Relaxed structures from a DFT study of W on Pb's site in PbTiO3 (P4mm)

They can include metastable forms and reference structures, such as a clean host or a free molecule. Learned potentials proposed many of the starting structures, and made any amorphous part.

A periodic cell (O36Pb11Ti12W, charge +4), relaxed in DD-RSH-CAM:
60
Lattice="7.6846 -3.8423 4.4826 3.8423 7.6846 -4.4826 -3.8423 7.6846 4.4826" pbc="T T T"
W 3.84 7.684 -3.838
O 3.797 5.979 -2.923
Ti 5.863 5.712 -2.254
O 1.927 1.914 -0.602
O 1.856 5.765 -0.622
O 1.897 9.602 -0.595
O 5.724 5.765 -0.548
Pb 7.622 3.779 0.09
Pb 3.836 3.873 0.128
Pb 0.008 7.732 0.104
Pb 7.669 7.745 0.138
Pb -0.083 4.053 0.239
Pb 3.824 7.698 0.157
Pb 3.869 11.517 0.17
O 9.807 3.808 1.543
O 1.69 0.02 1.587
O 0.005 1.711 1.571
O 5.738 3.818 1.647
O 7.746 5.686 1.643
O 5.819 7.72 1.631
O 3.833 1.852 1.728
O 7.71 1.987 1.672
O 1.836 3.868 1.725
O 3.817 5.771 1.692
O 1.927 7.725 1.696
O -0.005 9.618 1.679
O 3.847 9.691 1.671
O 1.835 11.596 1.728
O 5.842 -0.068 1.794
O -0.112 5.844 1.832
Ti 5.78 1.89 2.145
Ti 1.975 2.014 2.093
Ti 5.76 5.757 2.052
Ti 1.897 9.617 2.144
Ti 5.762 9.613 2.086
Ti 9.522 1.86 2.151
Ti 1.874 5.837 2.157
Ti 9.54 5.878 2.185
Ti -1.867 9.653 2.199
O 6.68 -2.806 3.819
O 1.903 1.95 3.797
O 5.794 1.959 3.846
O 5.808 5.806 3.758
O -2.834 6.698 3.822
O 5.825 9.648 3.776
O 1.963 5.856 3.863
O 1.923 9.569 3.862
Pb 3.888 3.895 4.353
Pb 3.806 7.67 4.538
Pb 7.61 7.642 4.564
Pb 0.171 7.63 4.717
O 3.868 1.959 5.996
O 1.95 3.89 6
O 5.734 3.913 6.04
O 3.912 5.777 6.038
O 5.831 7.718 6.185
O 5.761 0.01 6.319
O -0.012 5.793 6.357
Ti 5.547 2.255 6.681
Ti 2.252 5.557 6.687
